Ca3SnTe4 (Pm-3m)

This crystal was modelled from SnS (Fm-3m) by replacing S by Te, then replacing 75% of the Sn by Ca in an ordered pattern.

We optimised the atoms and lattice with plane-wave PBEsol in VASP, keeping the symmetry. For comparison we relaxed it with the machine-learned potential PET-MAD-S 1.6.

Computing times, on virtual CPUs of a shared server
Method | k-points | One run
PBEsol (VASP) | 4×4×4 | 58 s on 1 CPU
PET-MAD-S 1.6 | n/a | under 1 s on 1 CPU
One run is the wall time to compute the 8-atom cell from scratch, at fixed geometry with those k-points, plus any analysis of its bands, orbitals and charges, which differs between methods.

Spin-orbit coupling is left out of the properties listed below, though the crystal holds Te.

The crystal is cubic, Pm-3m (No. 221), with a = 6.315 Å. Its sites are Te 3d (0, 0, 1/2), 1b (1/2, 1/2, 1/2); Ca 3c (0, 1/2, 1/2); Sn 1a (0, 0, 0). Ca has 6 Te at 3.16 Å; Sn has 6 Te at 3.16 Å.

Property | PBEsol | PET-MAD-S 1.6
Band gap (eV) | 0.44 | n/a
Formation energy (eV/atom) | −1.294 | −1.520
Volume per atom (Å³) | 31.47 | 32.37
Bulk modulus (GPa) | 41 | 41
Harmonic-mean electron mass (m_e) | 0.088 | n/a
Harmonic-mean hole mass (m_e) | 0.05 | n/a
Shear modulus (GPa) | 24 | 26
Debye temperature from elasticity (K) | 231 | 242

In PBEsol the gap is direct in this ordered cell; the valence edge is mainly Sn s and Te p; the conduction edge is mainly Sn p.

At 0 K, PBEsol finds no imaginary vibration at the zone centre, though PET-MAD-S 1.6 finds it unstable, with imaginary vibration at the zone centre (down to 38i cm⁻¹).